Relaxed structures from a DFT study of Be on Hf's site in HfO2 (P21/c)

They can include metastable forms and reference structures, such as a clean host or a free molecule. Learned potentials proposed many of the starting structures, and made any amorphous part.

A periodic cell (BeHf23O48, charge -2), relaxed in HSE06:
72
Lattice="5.9776 -5.1817 -5.2301 5.9776 5.1817 -5.2301 3.3847 0 10.4407" pbc="T T T"
O 8.405 0.826 -7.011
Hf 10.207 -0.205 -6.797
Hf 7.281 -2.858 -6.292
Hf 7.26 2.407 -6.303
O 8.993 -1.719 -6.013
O 10.84 1.241 -5.291
O 6.142 3.836 -5.243
O 6.221 -1.272 -5.106
O 11.334 -1.26 -5.094
O 8.051 -3.481 -4.431
O 8.014 1.76 -4.395
Hf 9.749 -2.351 -4.167
Hf 9.734 2.826 -4.149
Hf 6.848 0.207 -3.72
Hf 11.965 0.216 -3.694
O 8.588 -0.856 -3.424
O 5.296 1.28 -2.757
O 10.392 1.35 -2.723
O 5.132 -3.764 -2.595
O 5.837 -1.331 -2.506
O 10.876 -1.32 -2.494
O 5.644 3.734 -2.437
O 7.683 -4.256 -1.929
O 2.515 0.852 -1.823
O 7.607 0.879 -1.818
O 12.722 0.893 -1.847
Hf 4.227 -0.245 -1.55
Hf 9.304 -0.218 -1.525
Hf 14.476 -0.216 -1.51
Hf 6.407 -2.861 -1.139
Hf 6.401 2.374 -1.119
O 3.049 -1.749 -0.817
O 8.136 -1.723 -0.815
O 8.14 3.475 -0.824
O 4.866 1.246 -0.137
O 9.961 1.253 -0.12
O 5.353 -1.271 0.104
O 10.432 -1.262 0.121
O 7.206 -3.526 0.738
O 7.173 1.712 0.794
O 12.268 1.706 0.794
Hf 8.886 -2.392 1.067
Hf 8.883 2.81 1.08
Hf 5.995 0.218 1.51
Hf 11.096 0.214 1.543
O 7.694 -0.903 1.803
O 12.783 -0.873 1.791
O 2.695 -0.756 1.77
Be 1.839 0.531 1.766
O 7.706 4.289 1.817
O 9.583 -3.877 2.433
O 9.503 1.341 2.487
O 4.451 1.35 2.476
O 9.993 -1.363 2.728
O 4.93 -1.335 2.739
O 10.054 3.845 2.668
O 6.75 0.883 3.393
Hf 3.376 -0.233 3.718
Hf 8.453 -0.242 3.711
Hf 5.578 -2.82 4.144
Hf 5.582 2.385 4.135
O 7.24 -1.683 4.433
O 7.2 3.537 4.43
O 9.001 -3.816 4.955
O 4.018 1.249 5.086
O 9.106 1.216 5.1
O 4.478 -1.261 5.329
O 6.34 1.715 6.003
Hf 8.085 -2.477 6.316
Hf 8.078 2.874 6.302
Hf 5.188 0.205 6.73
O 6.882 -0.91 7.024

A periodic cell (BeHf23O48, charge -1, net moment 1 μB), relaxed in HSE06:
72
Lattice="5.9776 -5.1817 -5.2301 5.9776 5.1817 -5.2301 3.3847 0 10.4407" pbc="T T T"
O 8.42 0.824 -7.024
Hf 10.229 -0.204 -6.799
Hf 7.3 -2.84 -6.293
Hf 7.279 2.334 -6.343
O 9.006 -1.714 -6.019
O 10.826 1.251 -5.3
O 6.014 3.834 -5.238
O 6.219 -1.272 -5.11
O 11.339 -1.251 -5.11
O 8.057 -3.462 -4.428
O 7.984 1.774 -4.405
Hf 9.764 -2.349 -4.171
Hf 9.713 2.836 -4.145
Hf 4.624 2.793 -4.039
Hf 6.853 0.194 -3.718
Hf 11.947 0.23 -3.72
O 8.608 -0.845 -3.432
O 5.284 1.25 -2.739
O 10.385 1.36 -2.727
O 5.142 -3.775 -2.604
O 5.83 -1.335 -2.506
O 10.913 -1.319 -2.492
O 5.651 3.711 -2.444
O 7.687 -4.241 -1.921
O 12.699 0.891 -1.852
O 2.513 0.858 -1.83
O 7.608 0.873 -1.822
Hf 14.452 -0.113 -1.593
Hf 4.215 -0.256 -1.539
Hf 9.315 -0.213 -1.535
Hf 6.407 -2.85 -1.138
Hf 6.416 2.359 -1.104
O 3 -1.736 -0.808
O 8.144 -1.712 -0.818
O 8.143 3.464 -0.823
O 4.867 1.243 -0.131
O 9.955 1.249 -0.117
O 5.331 -1.273 0.104
O 10.468 -1.269 0.099
O 7.202 -3.51 0.737
O 7.166 1.716 0.809
O 12.272 1.692 0.787
Hf 8.885 -2.379 1.049
Hf 8.871 2.809 1.089
Hf 5.99 0.21 1.511
Hf 11.089 0.203 1.522
O 7.695 -0.901 1.799
O 12.774 -0.896 1.797
O 2.663 -0.743 1.765
Be 1.855 0.572 1.782
O 7.705 4.324 1.782
O 9.58 -3.871 2.416
O 9.514 1.326 2.481
O 4.457 1.358 2.485
O 9.997 -1.362 2.717
O 4.909 -1.325 2.738
O 10.036 3.842 2.699
O 6.75 0.875 3.4
Hf 8.449 -0.255 3.708
Hf 3.362 -0.234 3.722
Hf 5.557 -2.807 4.149
Hf 5.582 2.364 4.119
O 7.238 -1.695 4.429
O 7.368 3.482 4.416
O 9.022 -3.819 4.948
O 9.107 1.218 5.102
O 4.035 1.25 5.071
O 4.471 -1.272 5.34
O 6.316 1.713 6.006
Hf 8.084 -2.481 6.313
Hf 5.179 0.181 6.735
O 6.873 -0.923 7.03

A periodic cell (BeHf23O48, charge -1, net moment 1 μB), relaxed in HSE06:
72
Lattice="5.9776 -5.1817 -5.2301 5.9776 5.1817 -5.2301 3.3847 0 10.4407" pbc="T T T"
O 8.44 0.874 -7.021
Hf 10.217 -0.207 -6.762
Hf 7.263 -2.844 -6.321
Hf 7.301 2.401 -6.32
O 8.953 -1.723 -5.986
O 10.816 1.251 -5.27
O 11.278 -1.295 -5.068
O 6.211 -1.228 -5.105
O 6.386 4.107 -5.079
O 8.009 -3.725 -4.509
O 8.044 1.726 -4.422
Hf 9.663 -2.448 -4.167
Hf 9.738 2.802 -4.112
Hf 4.736 2.914 -4.1
Hf 6.861 0.225 -3.711
Hf 11.95 0.176 -3.702
O 8.545 -0.941 -3.392
O 5.307 1.311 -2.759
O 10.394 1.325 -2.716
O 5.177 -3.748 -2.571
O 5.805 -1.288 -2.498
O 10.891 -1.333 -2.474
O 5.665 3.761 -2.404
O 2.512 0.886 -1.866
O 12.732 0.905 -1.872
O 7.625 0.896 -1.834
O 7.627 -4.272 -1.588
Hf 4.209 -0.203 -1.564
Hf 9.31 -0.23 -1.524
Hf 14.483 -0.156 -1.537
Hf 6.31 -2.762 -1.086
Hf 6.421 2.38 -1.097
O 3.041 -1.687 -0.772
O 8.106 -1.687 -0.786
O 8.152 3.469 -0.804
O 4.871 1.24 -0.137
O 9.977 1.249 -0.115
O 5.338 -1.267 0.126
O 10.452 -1.261 0.121
O 7.222 -3.556 0.699
O 7.189 1.699 0.793
O 12.29 1.7 0.79
Be 1.554 -0.098 0.915
Hf 8.887 -2.377 1.052
Hf 8.89 2.818 1.086
Hf 6.007 0.229 1.515
Hf 11.1 0.221 1.537
O 7.681 -0.922 1.833
O 12.797 -0.869 1.822
O 2.587 -0.837 1.821
O 7.699 4.282 1.826
O 9.586 -3.866 2.41
O 4.434 1.313 2.477
O 9.527 1.34 2.485
O 4.914 -1.352 2.724
O 9.99 -1.342 2.719
O 10.041 3.854 2.704
O 6.765 0.913 3.385
Hf 3.393 -0.25 3.689
Hf 8.457 -0.22 3.715
Hf 5.625 2.405 4.147
Hf 5.589 -2.821 4.153
O 7.223 -1.642 4.451
O 7.354 3.531 4.461
O 8.962 -3.749 4.919
O 4.059 1.259 5.059
O 9.13 1.321 5.092
O 4.478 -1.258 5.325
O 6.38 1.751 6.011
Hf 8.085 -2.451 6.322
Hf 5.198 0.231 6.699
O 6.86 -0.909 7.032

A periodic cell (BeHf23O48, charge +2), relaxed in DD-RSH-CAM:
72
Lattice="5.9776 -5.1817 -5.2301 5.9776 5.1817 -5.2301 3.3847 0 10.4407" pbc="T T T"
Be 12.107 -0.124 -8.816
O 8.496 0.936 -7.021
Hf 10.142 -0.277 -6.744
Hf 7.333 2.416 -6.267
O 8.976 -1.768 -5.899
O 10.867 1.252 -5.392
O 11.346 -1.272 -5.124
O 6.209 -1.23 -5.117
O 6.083 4.113 -4.941
O 8.065 1.79 -4.346
O 8.073 -3.553 -4.246
Hf 9.902 2.611 -4.241
Hf 9.87 -2.361 -4.094
Hf 6.898 0.199 -3.699
Hf 12.092 0.152 -3.717
O 8.622 -0.886 -3.41
O 5.355 -4.01 -2.797
O 10.507 1.26 -2.756
O 5.341 1.309 -2.724
O 5.793 -1.375 -2.54
O 10.939 -1.365 -2.509
O 5.766 3.858 -2.495
O 7.835 -4.238 -2.105
O 12.813 0.931 -1.915
O 2.542 0.91 -1.807
O 7.644 0.857 -1.818
Hf 4.223 -0.219 -1.523
Hf 9.345 -0.237 -1.538
Hf 14.487 -0.184 -1.48
Hf 6.436 -2.794 -1.183
Hf 6.476 2.368 -1.123
O 8.167 3.54 -0.883
O 8.164 -1.763 -0.843
O 2.997 -1.586 -0.586
O 4.913 1.239 -0.108
O 10.011 1.254 -0.145
O 5.429 -1.333 0.055
O 10.442 -1.278 0.114
O 7.286 -3.65 0.564
O 12.339 1.615 0.719
O 7.228 1.697 0.742
Hf 8.892 -2.412 1.047
Hf 8.924 2.769 1.094
Hf 6.048 0.21 1.474
Hf 11.111 0.196 1.522
O 7.667 -0.983 1.831
O 1.801 0.541 1.786
O 7.762 4.237 1.845
O 12.755 -0.972 1.901
O 9.608 -3.869 2.434
O 4.472 1.284 2.489
O 9.566 1.314 2.472
O 4.66 -1.349 2.603
O 9.999 -1.344 2.722
O 10.049 3.843 2.8
O 6.774 0.88 3.337
Hf 8.461 -0.218 3.702
Hf 3.505 -0.202 3.835
Hf 5.619 -2.864 4.139
Hf 10.629 -2.804 4.074
Hf 5.64 2.373 4.137
O 7.217 -1.643 4.471
O 7.286 3.494 4.455
O 9.069 -3.762 4.953
O 4.079 1.246 5.111
O 9.181 1.304 5.099
O 4.51 -1.279 5.355
O 6.381 1.633 5.974
Hf 8.077 -2.448 6.275
Hf 8.031 2.792 6.318
Hf 5.209 0.187 6.788
O 6.835 -0.989 7.137

A periodic cell (BeHf23O48, charge +1, net moment 1 μB), relaxed in DD-RSH-CAM:
72
Lattice="5.9776 -5.1817 -5.2301 5.9776 5.1817 -5.2301 3.3847 0 10.4407" pbc="T T T"
O 8.45 0.847 -7.045
Hf 10.211 -0.15 -6.8
Hf 7.31 2.394 -6.32
O 8.959 -1.814 -5.885
O 10.861 1.273 -5.285
O 6.251 -1.236 -5.151
O 11.36 -1.209 -5.15
O 6.292 3.918 -5.026
O 8.079 1.663 -4.48
Hf 9.954 -2.26 -4.153
Hf 9.746 2.775 -4.144
Hf 6.881 0.209 -3.735
Hf 12.061 0.267 -3.705
Be 6.982 4.391 -3.644
O 7.243 -4.226 -3.364
O 8.582 -0.969 -3.392
O 5.333 1.35 -2.749
O 10.47 1.342 -2.724
O 5.097 -3.71 -2.545
O 5.798 -1.265 -2.535
O 10.955 -1.291 -2.529
O 5.87 3.873 -2.537
O 7.699 -4.085 -2.14
O 7.681 0.943 -1.886
O 12.832 0.993 -1.909
O 2.477 0.914 -1.796
Hf 4.173 -0.178 -1.564
Hf 9.342 -0.193 -1.553
Hf 14.511 -0.15 -1.499
Hf 6.312 -2.69 -1.089
Hf 6.481 2.378 -1.132
O 3.05 -1.703 -0.781
O 8.098 -1.635 -0.813
O 8.117 3.581 -0.746
O 4.885 1.297 -0.145
O 10.016 1.279 -0.136
O 5.337 -1.244 0.095
O 10.455 -1.248 0.071
O 7.273 -3.569 0.575
O 7.21 1.712 0.739
O 12.361 1.665 0.736
Hf 8.878 -2.356 0.986
Hf 8.897 2.841 1.091
Hf 6.022 0.239 1.481
Hf 11.126 0.239 1.498
O 7.669 -0.924 1.816
O 2.513 -1.057 1.915
O 12.797 -0.936 1.887
O 7.728 4.294 1.871
O 9.589 -3.822 2.366
O 4.418 1.351 2.406
O 9.57 1.357 2.462
O 4.914 -1.304 2.713
O 9.982 -1.293 2.65
O 10.041 3.887 2.74
O 6.765 0.947 3.331
Hf 3.415 -0.266 3.661
Hf 8.436 -0.181 3.68
Hf 10.6 -2.711 3.954
Hf 5.617 -2.796 4.14
Hf 5.615 2.413 4.128
O 7.252 -1.617 4.467
O 7.307 3.564 4.473
O 9.159 -3.746 4.946
O 4.034 1.267 4.999
O 9.119 1.279 5.08
O 4.484 -1.253 5.326
O 6.339 1.716 5.973
Hf 8.096 -2.412 6.291
Hf 8.056 2.838 6.3
Hf 5.168 0.216 6.706
O 6.852 -0.886 7.045

A periodic cell (BeHf23O48), relaxed in DD-RSH-CAM:
72
Lattice="5.9776 -5.1817 -5.2301 5.9776 5.1817 -5.2301 3.3847 0 10.4407" pbc="T T T"
O 8.424 0.832 -7.037
Hf 10.209 -0.154 -6.788
Hf 7.31 2.392 -6.313
O 8.942 -1.828 -5.881
O 10.88 1.244 -5.283
O 11.315 -1.253 -5.119
O 6.243 -1.232 -5.146
O 6.296 3.962 -5.032
O 8.093 1.643 -4.496
Hf 9.876 -2.313 -4.126
Hf 9.757 2.776 -4.148
Hf 6.878 0.219 -3.729
Hf 12.039 0.248 -3.71
Be 7.045 4.619 -3.689
O 7.447 -4.091 -3.528
O 8.571 -0.95 -3.384
O 10.463 1.34 -2.725
O 5.334 1.367 -2.746
O 5.038 -3.702 -2.528
O 5.81 -1.271 -2.534
O 10.924 -1.31 -2.519
O 5.841 3.911 -2.522
O 7.728 -4.091 -2.118
O 7.674 0.955 -1.885
O 12.812 0.988 -1.913
O 2.48 0.898 -1.795
Hf 4.188 -0.203 -1.554
Hf 9.332 -0.19 -1.546
Hf 14.504 -0.155 -1.508
Hf 6.357 -2.77 -1.151
Hf 6.465 2.402 -1.131
O 3.045 -1.708 -0.78
O 8.102 -1.631 -0.802
O 8.094 3.6 -0.728
O 4.88 1.275 -0.145
O 10.007 1.284 -0.137
O 5.344 -1.264 0.089
O 10.455 -1.241 0.081
O 7.281 -3.589 0.583
O 7.21 1.698 0.728
O 12.349 1.666 0.739
Hf 8.878 -2.369 0.987
Hf 8.892 2.843 1.085
Hf 6.024 0.222 1.475
Hf 11.122 0.238 1.502
O 7.675 -0.934 1.825
O 2.506 -1.107 1.927
O 12.785 -0.937 1.89
O 7.709 4.275 1.883
O 9.594 -3.84 2.366
O 4.456 1.334 2.421
O 9.561 1.35 2.459
O 4.907 -1.299 2.712
O 9.983 -1.312 2.661
O 10.036 3.877 2.732
O 6.782 0.949 3.334
Hf 3.361 -0.233 3.63
Hf 8.44 -0.187 3.684
Hf 10.601 -2.735 3.971
Hf 5.609 -2.783 4.141
Hf 5.623 2.404 4.134
O 7.248 -1.616 4.469
O 7.308 3.572 4.484
O 9.119 -3.743 4.924
O 4.054 1.278 5.012
O 9.123 1.29 5.084
O 4.475 -1.251 5.328
O 6.361 1.715 5.98
Hf 8.111 -2.438 6.303
Hf 8.082 2.873 6.314
Hf 5.186 0.214 6.703
O 6.863 -0.896 7.047

A periodic cell (BeHf23O48, charge -1, net moment 1 μB), relaxed in DD-RSH-CAM:
72
Lattice="5.9776 -5.1817 -5.2301 5.9776 5.1817 -5.2301 3.3847 0 10.4407" pbc="T T T"
O 8.443 0.881 -7.035
Hf 10.212 -0.201 -6.762
Hf 7.266 -2.842 -6.322
Hf 7.305 2.401 -6.322
O 8.948 -1.716 -5.973
O 10.822 1.255 -5.269
O 11.271 -1.292 -5.063
O 6.2 -1.229 -5.098
O 6.384 4.1 -5.079
O 8.024 -3.739 -4.53
O 8.051 1.713 -4.435
Hf 9.666 -2.449 -4.169
Hf 9.733 2.796 -4.113
Hf 4.731 2.91 -4.099
Hf 6.865 0.22 -3.709
Hf 11.958 0.181 -3.702
O 8.54 -0.953 -3.38
O 5.317 1.308 -2.763
O 10.403 1.323 -2.717
O 5.181 -3.74 -2.56
O 5.793 -1.281 -2.49
O 10.885 -1.33 -2.468
O 5.644 3.752 -2.395
O 2.516 0.897 -1.883
O 12.738 0.908 -1.876
O 7.633 0.904 -1.846
O 7.645 -4.25 -1.617
Hf 4.202 -0.197 -1.565
Hf 9.308 -0.23 -1.524
Hf 14.482 -0.156 -1.535
Hf 6.304 -2.749 -1.073
Hf 6.425 2.382 -1.098
O 3.035 -1.679 -0.763
O 8.097 -1.678 -0.773
O 8.147 3.483 -0.796
O 4.882 1.243 -0.143
O 9.987 1.25 -0.119
O 5.324 -1.265 0.131
O 10.439 -1.266 0.126
O 7.216 -3.55 0.699
O 7.196 1.693 0.779
O 12.298 1.688 0.781
Be 1.565 -0.107 0.906
Hf 8.874 -2.381 1.054
Hf 8.887 2.816 1.085
Hf 6.012 0.231 1.513
Hf 11.1 0.216 1.537
O 7.675 -0.923 1.845
O 12.791 -0.877 1.833
O 2.589 -0.843 1.824
O 7.695 4.274 1.838
O 9.593 -3.868 2.407
O 4.444 1.309 2.47
O 9.535 1.338 2.48
O 4.91 -1.355 2.726
O 9.978 -1.341 2.725
O 10.032 3.853 2.706
O 6.768 0.922 3.374
Hf 3.403 -0.257 3.683
Hf 8.453 -0.218 3.717
Hf 5.626 2.407 4.149
Hf 5.596 -2.824 4.156
O 7.218 -1.637 4.463
O 7.349 3.539 4.474
O 8.968 -3.743 4.912
O 4.063 1.256 5.052
O 9.14 1.322 5.088
O 4.472 -1.262 5.325
O 6.383 1.741 5.998
Hf 8.082 -2.454 6.324
Hf 5.198 0.229 6.698
O 6.852 -0.917 7.043

A periodic cell (BeHf23O48, charge -2), relaxed in DD-RSH-CAM:
72
Lattice="5.9776 -5.1817 -5.2301 5.9776 5.1817 -5.2301 3.3847 0 10.4407" pbc="T T T"
O 8.41 0.835 -7.025
Hf 10.203 -0.201 -6.799
Hf 7.285 -2.855 -6.29
Hf 7.264 2.408 -6.303
O 8.988 -1.709 -5.999
O 10.85 1.244 -5.293
O 6.126 3.821 -5.253
O 6.211 -1.274 -5.101
O 11.325 -1.261 -5.09
O 8.063 -3.487 -4.441
O 8.021 1.75 -4.408
Hf 9.749 -2.351 -4.166
Hf 9.73 2.826 -4.149
Hf 6.851 0.204 -3.719
Hf 11.97 0.214 -3.694
O 8.583 -0.865 -3.411
O 5.305 1.276 -2.759
O 10.402 1.349 -2.727
O 5.136 -3.76 -2.591
O 5.826 -1.327 -2.502
O 10.868 -1.316 -2.489
O 5.625 3.722 -2.427
O 7.694 -4.243 -1.941
O 12.727 0.903 -1.86
O 2.52 0.862 -1.834
O 7.612 0.888 -1.829
Hf 4.222 -0.242 -1.55
Hf 9.3 -0.215 -1.526
Hf 14.469 -0.214 -1.51
Hf 6.412 -2.857 -1.141
Hf 6.405 2.375 -1.117
O 3.043 -1.74 -0.806
O 8.131 -1.713 -0.802
O 8.134 3.484 -0.812
O 4.877 1.247 -0.139
O 9.971 1.256 -0.124
O 5.343 -1.271 0.108
O 10.421 -1.264 0.123
O 7.212 -3.534 0.725
O 7.18 1.702 0.783
O 12.273 1.697 0.781
Hf 8.882 -2.394 1.067
Hf 8.879 2.808 1.079
Hf 6 0.216 1.511
Hf 11.1 0.21 1.541
O 7.689 -0.912 1.815
O 12.776 -0.882 1.802
O 2.696 -0.757 1.782
Be 1.847 0.531 1.766
O 7.7 4.28 1.828
O 9.592 -3.878 2.43
O 4.463 1.349 2.473
O 9.513 1.338 2.482
O 9.984 -1.361 2.731
O 4.922 -1.333 2.744
O 10.043 3.846 2.67
O 6.756 0.891 3.382
Hf 3.373 -0.23 3.719
Hf 8.449 -0.241 3.711
Hf 5.583 -2.817 4.144
Hf 5.586 2.386 4.135
O 7.235 -1.675 4.445
O 7.191 3.544 4.441
O 9.006 -3.809 4.945
O 9.117 1.213 5.096
O 4.028 1.251 5.083
O 4.468 -1.262 5.333
O 6.345 1.704 5.991
Hf 8.081 -2.48 6.315
Hf 8.072 2.87 6.301
Hf 5.19 0.202 6.732
O 6.875 -0.919 7.037

A periodic cell (BeHf23O48, charge -1, net moment 1 μB), relaxed in DD-RSH-CAM:
72
Lattice="5.9776 -5.1817 -5.2301 5.9776 5.1817 -5.2301 3.3847 0 10.4407" pbc="T T T"
O 8.428 0.83 -7.042
Hf 10.226 -0.203 -6.8
Hf 7.301 -2.839 -6.291
Hf 7.292 2.324 -6.35
O 8.998 -1.704 -6.006
O 10.836 1.254 -5.303
O 6.027 3.835 -5.224
O 6.208 -1.275 -5.105
O 11.331 -1.251 -5.106
O 8.071 -3.467 -4.437
O 7.995 1.762 -4.421
Hf 9.765 -2.347 -4.17
Hf 9.71 2.837 -4.145
Hf 6.855 0.191 -3.718
Hf 11.947 0.232 -3.723
O 8.6 -0.855 -3.419
O 5.29 1.243 -2.745
O 10.392 1.36 -2.731
O 5.145 -3.772 -2.601
O 5.819 -1.332 -2.504
O 10.903 -1.312 -2.49
O 5.627 3.696 -2.436
O 7.702 -4.223 -1.932
O 12.702 0.906 -1.87
O 2.517 0.867 -1.84
O 7.613 0.884 -1.837
Hf 14.434 -0.115 -1.593
Hf 4.211 -0.253 -1.539
Hf 9.31 -0.21 -1.537
Hf 6.41 -2.845 -1.14
Hf 6.419 2.359 -1.105
O 2.995 -1.729 -0.798
O 8.135 -1.699 -0.805
O 8.137 3.475 -0.811
O 4.877 1.246 -0.134
O 9.964 1.251 -0.122
O 5.32 -1.273 0.108
O 10.456 -1.271 0.102
O 7.208 -3.519 0.723
O 7.174 1.706 0.796
O 12.278 1.679 0.772
Hf 8.882 -2.383 1.047
Hf 8.867 2.807 1.09
Hf 5.994 0.209 1.513
Hf 11.092 0.196 1.516
O 7.688 -0.912 1.812
O 12.765 -0.909 1.809
O 2.668 -0.74 1.778
Be 1.871 0.578 1.785
O 7.695 4.315 1.792
O 9.582 -3.876 2.414
O 9.527 1.322 2.474
O 4.473 1.362 2.481
O 9.988 -1.363 2.72
O 4.902 -1.321 2.745
O 10.021 3.841 2.709
O 6.759 0.883 3.388
Hf 8.445 -0.254 3.707
Hf 3.362 -0.227 3.725
Hf 5.559 -2.802 4.149
Hf 5.596 2.374 4.118
O 7.231 -1.686 4.443
O 7.373 3.481 4.436
O 9.023 -3.815 4.939
O 9.122 1.219 5.094
O 4.047 1.254 5.067
O 4.46 -1.274 5.346
O 6.319 1.697 5.998
Hf 8.077 -2.484 6.312
Hf 7.994 2.783 6.403
Hf 5.175 0.177 6.739
O 6.861 -0.934 7.045
